Relaxed structures: Mg3CdZn3O7

One point defect at a time was put into Mg3CdZn3O7: O vacancy (site 4 of 7); Mg vacancy (site 1 of 3); Zn vacancy (site 2 of 3). The perfect cell has 28 atoms. Its lattice was held, and the atoms relaxed.

Mg3CdZn3O7 (Cm), relaxed in r2SCAN:
{"group": "Cm", "cell": {"a": 10.851, "b": 3.27, "c": 9.793, "beta": 95.35}, "sites": [["Cd", "2a", 0.2137, 0.5, 0.8552], ["Mg", "2a", 0.0683, 0.5, 0.2827], ["Mg", "2a", 0.1432, 0, 0.5589], ["Mg", "2a", 0.2843, 0, 0.1569], ["O", "2a", 0.0347, 0, 0.3857], ["O", "2a", 0.106, 0.5, 0.6567], ["O", "2a", 0.1729, 0, 0.9896], ["O", "2a", 0.2475, 0.5, 0.2585], ["O", "2a", 0.3225, 0, 0.5352], ["O", "2a", 0.4108, 0.5, 0.817], ["O", "2a", 0.4569, 0, 0.1105], ["Zn", "2a", 0.3604, 0.5, 0.4299], ["Zn", "2a", 0.4344, 0, 0.7071], ["Zn", "2a", 0.4946, 0.5, 0.006]]}

Mg3CdZn3O7 (Cm), relaxed in PBEsol:
{"group": "Cm", "cell": {"a": 10.862, "b": 3.275, "c": 9.765, "beta": 95.24}, "sites": [["Cd", "2a", 0.2139, 0.5, 0.8554], ["Mg", "2a", 0.0683, 0.5, 0.2826], ["Mg", "2a", 0.1433, 0, 0.5599], ["Mg", "2a", 0.2847, 0, 0.1565], ["O", "2a", 0.0345, 0, 0.386], ["O", "2a", 0.1057, 0.5, 0.658], ["O", "2a", 0.1725, 0, 0.9888], ["O", "2a", 0.2478, 0.5, 0.2588], ["O", "2a", 0.3229, 0, 0.5351], ["O", "2a", 0.4101, 0.5, 0.8167], ["O", "2a", 0.4573, 0, 0.1093], ["Zn", "2a", 0.3605, 0.5, 0.43], ["Zn", "2a", 0.4342, 0, 0.7075], ["Zn", "2a", 0.4945, 0.5, 0.0054]]}

A neutral O vacancy (site 4 of 7) in Mg3CdZn3O7 (Cm), 28-atom cell, relaxed in r2SCAN:
27
Lattice="-5.4256 1.6351 -0.0204 0 6.5404 0 0.9496 -3.2702 -9.7471" pbc="T T T"
Zn -4.449 4.894 -9.754
Zn 0.911 0.01 -9.685
O -0.981 3.268 -9.557
Cd -1.368 -1.381 -8.512
Cd -1.365 1.378 -8.508
O -3.552 1.631 -7.987
O -3.557 4.91 -7.996
Zn -3.989 -0.005 -6.925
Zn -3.96 3.276 -6.94
O -0.485 -1.63 -6.468
O -0.469 1.63 -6.474
Mg -0.988 0.003 -5.506
Mg -0.997 3.267 -5.542
O -2.963 0.003 -5.197
O -2.964 3.268 -5.199
Zn -3.515 1.634 -4.201
Zn -3.511 4.907 -4.204
O -0.035 0.004 -3.751
O -0.036 3.266 -3.78
Mg -0.544 1.643 -2.765
Mg -0.514 4.897 -2.763
O -2.485 4.9 -2.456
O -2.508 1.643 -2.442
Mg -3.075 3.281 -1.552
Mg -2.998 6.531 -1.449
O -4.965 3.304 -1.054
O -4.946 6.506 -1.054

A neutral O vacancy (site 4 of 7) in Mg3CdZn3O7 (Cm), 28-atom cell, relaxed in PBEsol:
27
Lattice="-5.4311 1.6377 -0.0268 0 6.5508 0 0.9391 -3.2754 -9.7196" pbc="T T T"
Zn -4.466 4.903 -9.726
Zn 0.894 0.01 -9.65
O -0.991 3.273 -9.519
Cd -1.376 -1.381 -8.495
Cd -1.375 1.377 -8.491
O -3.555 1.633 -7.97
O -3.556 4.919 -7.977
Zn -3.996 -0.005 -6.915
Zn -3.969 3.281 -6.931
O -0.488 -1.632 -6.467
O -0.472 1.632 -6.474
Mg -0.994 0.003 -5.502
Mg -1.003 3.272 -5.54
O -2.976 0.003 -5.187
O -2.976 3.273 -5.19
Zn -3.524 1.638 -4.192
Zn -3.52 4.914 -4.196
O -0.038 3.271 -3.775
O -0.037 0.005 -3.744
Mg -0.549 1.646 -2.757
Mg -0.519 4.905 -2.755
O -2.495 4.908 -2.452
O -2.518 1.645 -2.437
Mg -3.083 3.287 -1.537
Mg -3.008 6.541 -1.44
O -4.982 3.311 -1.044
O -4.961 6.515 -1.044

A neutral Mg vacancy (site 1 of 3) in Mg3CdZn3O7 (Cm), 28-atom cell, spin-polarized, relaxed in r2SCAN:
27
Lattice="-5.4256 1.6351 -0.0204 0 6.5404 0 0.9496 -3.2702 -9.7471" pbc="T T T"
O -0.899 3.241 -9.636
O -0.998 -0.054 -9.544
Cd -1.52 -1.726 -8.291
Cd -1.574 1.658 -8.346
O -3.72 1.618 -7.97
O -3.687 4.931 -7.976
Zn -4.092 3.277 -6.951
Zn -4.047 0.001 -6.876
O -0.522 -1.641 -6.367
O -0.551 1.639 -6.413
Mg -1.011 0.01 -5.442
Mg -1.01 3.259 -5.41
O -2.988 3.262 -5.345
O -2.972 0.016 -5.22
Zn -3.436 4.876 -4.266
Zn -3.496 1.672 -4.249
O 0.009 0.016 -3.752
O 0.11 3.262 -3.78
Mg -0.431 1.659 -2.757
Mg -0.364 4.891 -2.776
O -2.36 1.977 -2.72
O -2.306 4.564 -2.732
Mg -2.97 3.285 -1.429
O -4.884 3.3 -1.053
O -5.092 6.565 -0.959
Zn -5.377 1.673 -0.059
Zn -0.01 3.266 -0.018

A neutral Mg vacancy (site 1 of 3) in Mg3CdZn3O7 (Cm), 28-atom cell, spin-polarized, relaxed in PBEsol (doubtful):
27
Lattice="-5.4311 1.6377 -0.0268 0 6.5508 0 0.9391 -3.2754 -9.7196" pbc="T T T"
O -0.92 3.298 -9.568
O -0.995 -0.019 -9.519
Cd -1.558 -1.688 -8.278
Cd -1.586 1.696 -8.336
O -3.717 4.936 -7.952
O -3.726 1.618 -7.946
Zn -4.078 0 -6.867
Zn -4.111 3.279 -6.935
O -0.545 -1.642 -6.364
O -0.565 1.639 -6.41
Mg -1.029 0.009 -5.43
Mg -1.023 3.263 -5.399
O -3.012 3.263 -5.327
O -3.001 0.01 -5.216
Zn -3.503 1.665 -4.232
Zn -3.438 4.883 -4.239
O 0.012 0.008 -3.751
O 0.109 3.251 -3.776
Mg -0.34 4.889 -2.76
Mg -0.436 1.646 -2.744
O -2.369 1.951 -2.717
O -2.293 4.59 -2.736
Mg -2.969 3.294 -1.444
O -4.89 3.289 -1.04
O -5.041 6.551 -0.969
Zn -5.395 1.638 -0.076
Zn -5.425 4.916 -0.05

A neutral Zn vacancy (site 2 of 3) in Mg3CdZn3O7 (Cm), 28-atom cell, spin-polarized, relaxed in r2SCAN:
27
Lattice="-5.4256 1.6351 -0.0204 0 6.5404 0 0.9496 -3.2702 -9.7471" pbc="T T T"
O -0.934 -0.004 -9.654
O -0.889 3.239 -9.695
Cd -1.362 -1.672 -8.338
Cd -1.506 1.624 -8.35
O -3.558 4.613 -8.159
O -3.647 1.911 -8.117
Zn -4.067 3.304 -6.851
O -0.547 1.66 -6.406
O -0.745 -1.619 -6.347
Mg -0.995 0.033 -5.44
Mg -1.059 3.269 -5.442
O -3.035 3.266 -5.185
O -2.904 0.015 -4.941
Zn -3.525 1.656 -4.166
Zn -3.528 4.898 -4.185
O -0.034 3.252 -3.767
O -0.013 0.026 -3.74
Mg -0.497 4.903 -2.815
Mg -0.489 1.643 -2.741
O -2.449 1.646 -2.501
O -2.45 4.879 -2.519
Mg -2.931 6.525 -1.552
Mg -2.951 3.271 -1.517
O -4.855 6.525 -1.199
O -4.863 3.276 -1.083
Zn -5.328 1.59 -0.14
Zn -5.365 4.944 -0.13

A neutral Zn vacancy (site 2 of 3) in Mg3CdZn3O7 (Cm), 28-atom cell, spin-polarized, relaxed in PBEsol:
27
Lattice="-5.4311 1.6377 -0.0268 0 6.5508 0 0.9391 -3.2754 -9.7196" pbc="T T T"
O -0.909 3.253 -9.652
O -0.942 -0.004 -9.615
Cd -1.426 -1.665 -8.318
Cd -1.531 1.627 -8.328
O -3.651 1.873 -8.081
O -3.586 4.656 -8.123
Zn -4.065 3.299 -6.859
O -0.744 -1.629 -6.358
O -0.535 1.657 -6.411
Mg -1.005 0.027 -5.44
Mg -1.051 3.268 -5.441
O -3.04 3.272 -5.187
O -2.912 0.016 -4.951
Zn -3.52 1.646 -4.171
Zn -3.525 4.92 -4.194
O -0.025 3.258 -3.76
O -0.005 0.024 -3.737
Mg -0.499 4.912 -2.807
Mg -0.488 1.645 -2.738
O -2.453 1.655 -2.492
O -2.457 4.889 -2.513
Mg -2.945 6.541 -1.552
Mg -2.959 3.278 -1.513
O -4.876 6.537 -1.175
O -4.878 3.28 -1.071
Zn -5.342 1.601 -0.123
Zn -5.366 4.944 -0.108
